Monoclinic In2Ga3Sc3N8 from first principles

In2Ga3Sc3N8 was derived from In2Ga3Al3N8 (Pm; itself made from InGa3N4 by substitution) by replacing Al by Sc.

Structure relaxed by r2SCAN in the program VASP. Relaxed separately: PBEsol (VASP) and the machine-learned potential PET-OMAD-S.

Computing times, on virtual CPUs of a shared Intel Xeon server
Method | k-points | One run
r2SCAN (VASP) | 5×8×3 | 4.9 min on 4 CPUs
PBEsol (VASP) | 5×8×3 | 6 min on 2 CPUs
PET-OMAD-S | n/a | under 1 s on 1 CPU
One run is the wall time to compute the 16-atom cell from scratch, at fixed geometry with those k-points, plus any analysis of its bands, orbitals and charges, which differs between methods.

The crystal is monoclinic (Pm). Its primitive cell in fractional coordinates:
a, b, c = 5.984, 3.408, 10.624 Å; α, β, γ = 90°, 90.35°, 90°
N 0.1608 0.5 0.0683
N 0.189 0.5 0.5526
N 0.989 0 0.3169
N 0.0086 0 0.7834
N 0.6721 0 0.0736
N 0.649 0 0.5535
N 0.5187 0.5 0.3111
N 0.4799 0.5 0.8036
Sc 0.1664 0.5 0.2639
Sc 0.9982 0 0.5127
Sc 0.6523 0 0.7471
Ga 0.1753 0.5 0.7388
Ga 0.6762 0 0.2601
Ga 0.5032 0.5 0.496
In 0.999 0 0.9936
In 0.4955 0.5 0.0083

Sc has 4 N at 2.06 to 2.16 Å; In has 4 N at 2.11 to 2.23 Å; Ga has 4 N at 1.94 to 2.03 Å.

At 0 K, PET-OMAD-S finds no imaginary vibration in a supercell of 32 atoms.

Property | r2SCAN | PBEsol | PET-OMAD-S
Band gap (eV) | 1.69 | 1.32 | n/a
Formation energy (eV/atom) | −0.942 | −0.842 | −0.845
Volume per atom (Å³) | 13.54 | 13.37 | 13.36
Bulk modulus (GPa) | n/a | n/a | 145
Harmonic-mean electron mass (m_e) | 0.232 | 0.216 | n/a
Harmonic-mean hole mass (m_e) | 0.83 | 0.81 | n/a

In r2SCAN the gap is nearly direct; the valence edge is mainly N p.